Computed properties of Sn4Te3S2Se3 (Cm)

Sn4Te3S2Se3 was built from Sn4S5Se3 (P3m1; itself made from SnS2 by substitution) by replacing 60% of the S by Te in an ordered pattern.

Method
Our DFT code relaxed the cell in rVV10, with our DFT code's soft PAW datasets, plane waves to 420 eV, Gaussian smearing of 0.1 eV. A copy was also relaxed with r2SCAN+D3(BJ) (VASP) and LDA (VASP).

Computing times, on virtual CPUs of a shared AMD EPYC server
Method | k-points | One run
rVV10 (our DFT code) | 5×5×5 | 2.4 min on 1 CPU
LDA (VASP) | 5×5×5 | not given
r2SCAN+D3(BJ) (VASP) | 5×5×5 | not given
One run is the wall time to compute the 12-atom cell from scratch, at fixed geometry with those k-points, plus any analysis of its bands, orbitals and charges, which differs between methods.

The formation energy's elemental references include the S8 molecule. The density of states is a broadened average over interpolated bands, and can be 20% or more from the value at the Fermi level itself. The geometry comes from the rVV10 functional, which tends to make lattice constants too large, by up to about 3%.

Structure
data_Sn4Te3S2Se3
_symmetry_space_group_name_H-M 'Cm'
_symmetry_Int_Tables_number 8
_cell_length_a 13.864
_cell_length_b 8.008
_cell_length_c 6.169
_cell_angle_alpha 90
_cell_angle_beta 91.39
_cell_angle_gamma 90
loop_
_atom_site_label
_atom_site_fract_x
_atom_site_fract_y
_atom_site_fract_z
Te1 0.5032 0 0.2983
S1 0.2562 0.2533 0.2353
Te2 0.3233 0 0.6969
Te3 0.9988 0 0.3022
Se1 0.0838 0.2481 0.7467
Se2 0.8284 0 0.7345
Sn1 0.6713 0 0.0049
Sn2 0.4135 0.2517 0.9908
Sn3 0.168 0 0.0178

Properties
Property | Method and value
Formation energy (eV/atom) | rVV10 gives −0.241, r2SCAN+D3(BJ) gives −0.333, LDA gives −0.274
Volume per atom (Å³) | rVV10 gives 28.53, r2SCAN+D3(BJ) gives 28.04, LDA gives 26.05
Density of states within 0.4 eV of E_F (states/eV per atom) | rVV10 gives 0.41, r2SCAN+D3(BJ) gives 0.14, LDA gives 0.32

It has no band gap in rVV10, and the states at the Fermi level are mainly Te p and Se p. BEEF-vdW in the program VASP disagrees on the volume per atom, giving 30.76 Å³. The hybrid MN12-SX in the program VASP has no result, as it failed a test of convergence.